Relaxed structures: ZrNiAuAl

In ZrNiAuAl, one Ni atom in 8 was replaced by Li or Pd. All runs used one cell of 32 atoms, in which the atoms and the lattice relaxed.

ZrNiAuAl (P-6m2), relaxed in PBEsol:
{"group": "P-6m2", "cell": {"a": 4.236, "c": 8.326}, "sites": [["Al", "2i", "2/3", "1/3", 0.2875], ["Au", "2g", 0, 0, 0.1686], ["Ni", "2h", "1/3", "2/3", 0.3364], ["Zr", "1b", 0, 0, 0.5], ["Zr", "1c", "1/3", "2/3", 0]]}

ZrNiAuAl (P-6m2), relaxed in HSE06:
{"group": "P-6m2", "cell": {"a": 4.256, "c": 8.353}, "sites": [["Al", "2i", "2/3", "1/3", 0.2866], ["Au", "2h", "1/3", "2/3", 0.169], ["Ni", "2g", 0, 0, 0.3343], ["Zr", "1a", 0, 0, 0], ["Zr", "1d", "1/3", "2/3", 0.5]]}

ZrNiAuAl (P-6m2), relaxed in HSE12s:
{"group": "P-6m2", "cell": {"a": 4.254, "c": 8.342}, "sites": [["Al", "2i", "2/3", "1/3", 0.2887], ["Au", "2g", 0, 0, 0.1689], ["Ni", "2h", "1/3", "2/3", 0.3328], ["Zr", "1b", 0, 0, 0.5], ["Zr", "1c", "1/3", "2/3", 0]]}

Li substituting for Ni in ZrNiAuAl (P-6m2), 1 in 8, relaxed in r2SCAN:
{"group": "P3m1", "cell": {"a": 8.546, "c": 8.38}, "sites": [["Al", "1c", "2/3", "1/3", 0.2691], ["Al", "1c", "2/3", "1/3", 0.7296], ["Al", "3d", 0.1648, 0.3295, 0.299], ["Al", "3d", 0.1698, 0.3396, 0.7147], ["Au", "1b", "1/3", "2/3", 0.1716], ["Au", "1b", "1/3", "2/3", 0.8341], ["Au", "3d", 0.3263, 0.1632, 0.828], ["Au", "3d", 0.332, 0.166, 0.1672], ["Li", "1a", 0, 0, 0.6454], ["Ni", "1a", 0, 0, 0.3313], ["Ni", "3d", 0.5004, 0.0008, 0.666], ["Ni", "3d", 0.5005, 0.001, 0.3331], ["Zr", "1a", 0, 0, 0.0015], ["Zr", "1b", "1/3", "2/3", 0.5012], ["Zr", "3d", 0.0001, 0.5, 0.0001], ["Zr", "3d", 0.3553, 0.1776, 0.4974]]}

Li substituting for Ni in ZrNiAuAl (P-6m2), 1 in 8, relaxed in PBEsol:
{"group": "P3m1", "cell": {"a": 8.51, "c": 8.313}, "sites": [["Al", "1c", "2/3", "1/3", 0.2679], ["Al", "1c", "2/3", "1/3", 0.7311], ["Al", "3d", 0.1649, 0.3299, 0.2986], ["Al", "3d", 0.1694, 0.3388, 0.7146], ["Au", "1b", "1/3", "2/3", 0.1711], ["Au", "1b", "1/3", "2/3", 0.8341], ["Au", "3d", 0.3268, 0.1634, 0.8286], ["Au", "3d", 0.3316, 0.1658, 0.167], ["Li", "1a", 0, 0, 0.645], ["Ni", "1a", 0, 0, 0.3313], ["Ni", "3d", 0.5004, 0.0008, 0.3337], ["Ni", "3d", 0.5005, 0.001, 0.6653], ["Zr", "1a", 0, 0, 0.0017], ["Zr", "1b", "1/3", "2/3", 0.5012], ["Zr", "3d", 0.0002, 0.5001, 0.0001], ["Zr", "3d", 0.3556, 0.1778, 0.4976]]}

Li substituting for Ni in ZrNiAuAl (P-6m2), 1 in 8, relaxed in HSE06:
{"group": "P3m1", "cell": {"a": 8.552, "c": 8.339}, "sites": [["Al", "1c", "2/3", "1/3", 0.2678], ["Al", "1c", "2/3", "1/3", 0.7319], ["Al", "3d", 0.1645, 0.329, 0.2983], ["Al", "3d", 0.1693, 0.3387, 0.7141], ["Au", "1b", "1/3", "2/3", 0.1721], ["Au", "1b", "1/3", "2/3", 0.8334], ["Au", "3d", 0.3268, 0.1634, 0.8285], ["Au", "3d", 0.3324, 0.1662, 0.1672], ["Li", "1a", 0, 0, 0.6457], ["Ni", "1a", 0, 0, 0.3283], ["Ni", "3d", 0.5009, 0.0018, 0.6681], ["Ni", "3d", 0.5011, 0.0021, 0.3319], ["Zr", "1a", 0, 0, 0.0022], ["Zr", "1b", "1/3", "2/3", 0.5013], ["Zr", "3d", 0.0006, 0.5003, 0.0001], ["Zr", "3d", 0.3547, 0.1774, 0.4976]]}

Li substituting for Ni in ZrNiAuAl (P-6m2), 1 in 8, relaxed in HSE12s:
{"group": "P3m1", "cell": {"a": 8.551, "c": 8.33}, "sites": [["Al", "1c", "2/3", "1/3", 0.2659], ["Al", "1c", "2/3", "1/3", 0.7334], ["Al", "3d", 0.1639, 0.3279, 0.301], ["Al", "3d", 0.1694, 0.3388, 0.7125], ["Au", "1b", "1/3", "2/3", 0.1718], ["Au", "1b", "1/3", "2/3", 0.8336], ["Au", "3d", 0.3262, 0.1631, 0.8284], ["Au", "3d", 0.3322, 0.1661, 0.1675], ["Li", "1a", 0, 0, 0.6418], ["Ni", "1a", 0, 0, 0.326], ["Ni", "3d", 0.5001, 0.0003, 0.3302], ["Ni", "3d", 0.5003, 0.0006, 0.6702], ["Zr", "1a", 0, 0, 0.0024], ["Zr", "1b", "1/3", "2/3", 0.5011], ["Zr", "3d", 0.0012, 0.5006, 0.0002], ["Zr", "3d", 0.3604, 0.1802, 0.4979]]}

Pd substituting for Ni in ZrNiAuAl (P-6m2), 1 in 8, relaxed in r2SCAN:
{"group": "P3m1", "cell": {"a": 8.54, "c": 8.409}, "sites": [["Al", "1c", "2/3", "1/3", 0.2782], ["Al", "1c", "2/3", "1/3", 0.7191], ["Al", "3d", 0.1658, 0.3317, 0.2907], ["Al", "3d", 0.1689, 0.3379, 0.7125], ["Au", "1b", "1/3", "2/3", 0.1695], ["Au", "1b", "1/3", "2/3", 0.8319], ["Au", "3d", 0.3331, 0.1666, 0.1688], ["Au", "3d", 0.336, 0.168, 0.8323], ["Ni", "1a", 0, 0, 0.3284], ["Ni", "3d", 0, 0.5, 0.6653], ["Ni", "3d", 0.001, 0.5005, 0.3352], ["Pd", "1a", 0, 0, 0.6568], ["Zr", "1a", 0, 0, 0.0032], ["Zr", "1b", "1/3", "2/3", 0.4993], ["Zr", "3d", 0.0011, 0.5006, 0.0009], ["Zr", "3d", 0.3467, 0.1734, 0.4989]]}

Pd substituting for Ni in ZrNiAuAl (P-6m2), 1 in 8, relaxed in PBEsol:
{"group": "P3m1", "cell": {"a": 8.504, "c": 8.342}, "sites": [["Al", "1c", "2/3", "1/3", 0.2805], ["Al", "1c", "2/3", "1/3", 0.7223], ["Al", "3d", 0.166, 0.3319, 0.7098], ["Al", "3d", 0.1689, 0.3378, 0.287], ["Au", "1b", "1/3", "2/3", 0.1678], ["Au", "1b", "1/3", "2/3", 0.8307], ["Au", "3d", 0.3329, 0.1665, 0.8315], ["Au", "3d", 0.3357, 0.1679, 0.1676], ["Ni", "1a", 0, 0, 0.6707], ["Ni", "3d", 0.0009, 0.5004, 0.6642], ["Ni", "3d", 0.5, 0.0001, 0.3354], ["Pd", "1a", 0, 0, 0.3433], ["Zr", "1a", 0, 0, 0.9968], ["Zr", "1b", "1/3", "2/3", 0.5006], ["Zr", "3d", 0.0011, 0.5005, 0.9992], ["Zr", "3d", 0.3461, 0.173, 0.5011]]}

Pd substituting for Ni in ZrNiAuAl (P-6m2), 1 in 8, relaxed in HSE06:
{"group": "P3m1", "cell": {"a": 8.544, "c": 8.37}, "sites": [["Al", "1c", "2/3", "1/3", 0.2793], ["Al", "1c", "2/3", "1/3", 0.7181], ["Al", "3d", 0.1659, 0.3318, 0.288], ["Al", "3d", 0.1689, 0.3379, 0.7146], ["Au", "1b", "1/3", "2/3", 0.1687], ["Au", "1b", "1/3", "2/3", 0.8318], ["Au", "3d", 0.3335, 0.1668, 0.1692], ["Au", "3d", 0.336, 0.168, 0.8322], ["Ni", "1a", 0, 0, 0.3269], ["Ni", "3d", 0.0015, 0.5008, 0.6672], ["Ni", "3d", 0.0027, 0.5014, 0.3337], ["Pd", "1a", 0, 0, 0.6575], ["Zr", "1a", 0, 0, 0.0039], ["Zr", "1b", "1/3", "2/3", 0.4988], ["Zr", "3d", 0.0011, 0.5006, 0.0008], ["Zr", "3d", 0.3469, 0.1735, 0.4992]]}

Pd substituting for Ni in ZrNiAuAl (P-6m2), 1 in 8, relaxed in HSE12s:
{"group": "P3m1", "cell": {"a": 8.542, "c": 8.359}, "sites": [["Al", "1c", "2/3", "1/3", 0.2787], ["Al", "1c", "2/3", "1/3", 0.7187], ["Al", "3d", 0.1657, 0.3314, 0.2911], ["Al", "3d", 0.169, 0.3381, 0.7115], ["Au", "1b", "1/3", "2/3", 0.1687], ["Au", "1b", "1/3", "2/3", 0.8315], ["Au", "3d", 0.3333, 0.1667, 0.1693], ["Au", "3d", 0.3357, 0.1679, 0.8324], ["Ni", "1a", 0, 0, 0.3258], ["Ni", "3d", 0.0009, 0.5004, 0.6687], ["Ni", "3d", 0.0024, 0.5012, 0.3322], ["Pd", "1a", 0, 0, 0.6576], ["Zr", "1a", 0, 0, 0.0042], ["Zr", "1b", "1/3", "2/3", 0.4985], ["Zr", "3d", 0.0014, 0.5007, 0.0008], ["Zr", "3d", 0.348, 0.174, 0.4994]]}
